Magnetic moments of Ba2CrSn2O8 (P4bm)

The starting structure is that of Ba2VSi2O8 (P4bm), with V replaced by Cr, and Si replaced by Sn.

Method
VASP relaxed the atoms and the lattice in PBE+U, with PBE PAW potentials (O, Cr_pv, Sn_d, Ba_sv_GW), a 520 eV cutoff, Gaussian smearing of 0.05 eV, U = 3.7 eV on Cr d and 3×3×4 k-points along the computed cell's own vectors. r2SCAN was run once at that geometry, with no U, from the same starting spins. Its potential for Cr has the 3p shell in the core. The spins are collinear and spin–orbit coupling is left out, so no moment has an orbital part. An atom's moment is the part within a sphere round it, so the atoms' moments needn't add up to the cell's. In a test, such moments on V to Ni lay typically 0.2 to 0.4 μB from measured ordered moments. In a test, a search of spin orders like the one below ended with antiparallel spins for three in four known antiferromagnets, and with parallel ones for seven in eight ferromagnets.

Computing times, on virtual CPUs of a shared Intel Xeon server
Method | k-points | Work | Runs | Total CPU time
PBE+U (VASP) | 3×3×4 | 1 cell of 26 atoms, relaxed | 5 | 2.5 h
r2SCAN (VASP) | 3×3×4 | 1 cell of 26 atoms, fixed geometry | 1 | 1.8 h
A total includes any relaxation, mostly from another method's geometry, and further runs for band edges, spin states, other properties or references, whose cells and meshes can differ.

A machine-learned potential finds that the relaxed structure, once disturbed, distorts and gains about 45 meV per atom or more. The PBE+U formation energy is against the pure elements, each relaxed by the same method but with no U on Cr. It includes the fitted corrections of Wang et al. (2021) that the Materials Project uses: −0.687 eV for each O and −1.999 eV for each Cr. In a test on known compounds, such values lay typically 0.05 eV per atom from measured enthalpies, and over 0.18 in one case of ten. It doesn't show whether the crystal is stable against other compounds.

Structure
The crystal is tetragonal, P4bm (No. 100), with a = 9.059 Å, c = 5.850 Å. These and the sites are of the conventional cell, and the computed one has 26 atoms.

Element | Site | Position | Spin moment in PBE+U (μB) | Spin moment in r2SCAN (μB)
O | 2a | 0, 0, 0.2939 | −0.24 | −0.13
O | 8d | 0.0986, 0.1799, 0.6778 | −0.03 | −0.01
O | 2b | 0, 1/2, 0.6437 | 0.01 | 0.01
O | 4c | 0.1334, 0.3666, 0.1623 | 0.01 | 0.01
Cr | 2a | 0, 0, 0.5829 | 2.22 | 1.98
Sn | 4c | 0.1425, 0.3575, 0.4935 | 0.02 | 0.02
Ba | 4c | 0.3334, 0.1666, 0.9647 | 0.00 | 0.00

Results
Net spin moment of the 26-atom cell: PBE+U gives 4.00 μB, r2SCAN gives 4.00 μB
Formation energy: PBE+U gives −2.297 eV/atom
Volume: PBE+U gives 18.46 Å³ per atom

In PBE+U the state given has parallel spins, and a gap at the computed k-points. Its spins started with sizes of 4 μB on Cr. The crystal was first relaxed from a start with parallel spins, and one other pattern of signs was then tried at that geometry. The first state is the one given. The other had antiparallel spins that cancel, and lay 114 meV per atom of Cr above it. An order that wasn't tried may lie lower. The relaxation kept the symmetry of the atoms and their starting spins. Any distortions of under 0.02 Å were then averaged out.